Monoclinic Pd4Au5 from first principles

Pd4Au5 was derived from Pd4Ag5 (C2/m) by replacing Ag by Au.

Structure relaxed by r2SCAN in the program VASP. Relaxed separately: PBEsol (GPAW) and the machine-learned potential PET-MAD-S 1.6.

Computing times, on virtual CPUs of a shared Intel Xeon server
Method | k-points | One run
r2SCAN (VASP) | 8×8×4 | not given
PBEsol (GPAW) | 8×8×4 | 2.7 min on 6 CPUs
MS-PBEl (VASP) | 8×8×4 | not given
SCAN (VASP) | 8×8×4 | not given
HSEsol (VASP) | 8×8×4 | not given
PET-MAD-S 1.6 | n/a | under 1 s on 1 CPU
One run is the wall time to compute the 9-atom cell from scratch, at fixed geometry with those k-points, plus any analysis of its bands, orbitals and charges, which differs between methods. HSEsol (VASP) takes its exact exchange from every second k-point along each axis.

Optical values are for the mean permittivity over polarisations, from direct transitions, broadened by 0.1 eV or more, and lack excitons, local fields and phonons. They have a k-mesh of their own (12×12×6), which can leave them a few per cent off. Free electrons have Gaussian fillings of 0.2 eV here, and an assumed damping of 0.1 eV. In tests on known metals, the reflectance of orange or red light was typically 5 points off, but up to 30 in coloured ones such as copper and gold.

Formation energy (eV/atom): r2SCAN gives −0.105, PBEsol gives −0.073, PET-MAD-S 1.6 gives −0.084
Volume per atom (Å³): r2SCAN gives 16.37, PBEsol gives 16.05, PET-MAD-S 1.6 gives 16.46
Reflectance at 589 nm (%): r2SCAN gives 61.4, PBEsol gives 62.1
Refractive index at 589 nm: r2SCAN gives 2.24, PBEsol gives 2.13

It has no band gap in r2SCAN, and the states at the Fermi level are mainly Pd d and Au d. It has none in HSEsol either. Local-orbital vdW-DF in the program SIESTA disagrees on the volume per atom, giving 17.98 Å³.

At 0 K, PET-MAD-S 1.6 finds no imaginary vibration in a supercell of 72 atoms.

The crystal is monoclinic (C2/m). Its primitive cell in JSON:
{"lattice_angstrom": [[4.9256, 0.0125, -0.0104], [3.2672, 3.686, -0.0104], [-2.4106, -1.0882, 8.1374]], "species": ["Pd", "Pd", "Pd", "Pd", "Au", "Au", "Au", "Au", "Au"], "fractional": [[0.3343, 0.3343, 0.1118], [0.6657, 0.6657, 0.8882], [0.3328, 0.3328, 0.4436], [0.6672, 0.6672, 0.5564], [0.0, 0.0, 0.0], [0.0018, 0.0018, 0.336], [0.9982, 0.9982, 0.664], [0.3299, 0.3299, 0.7772], [0.6701, 0.6701, 0.2228]]}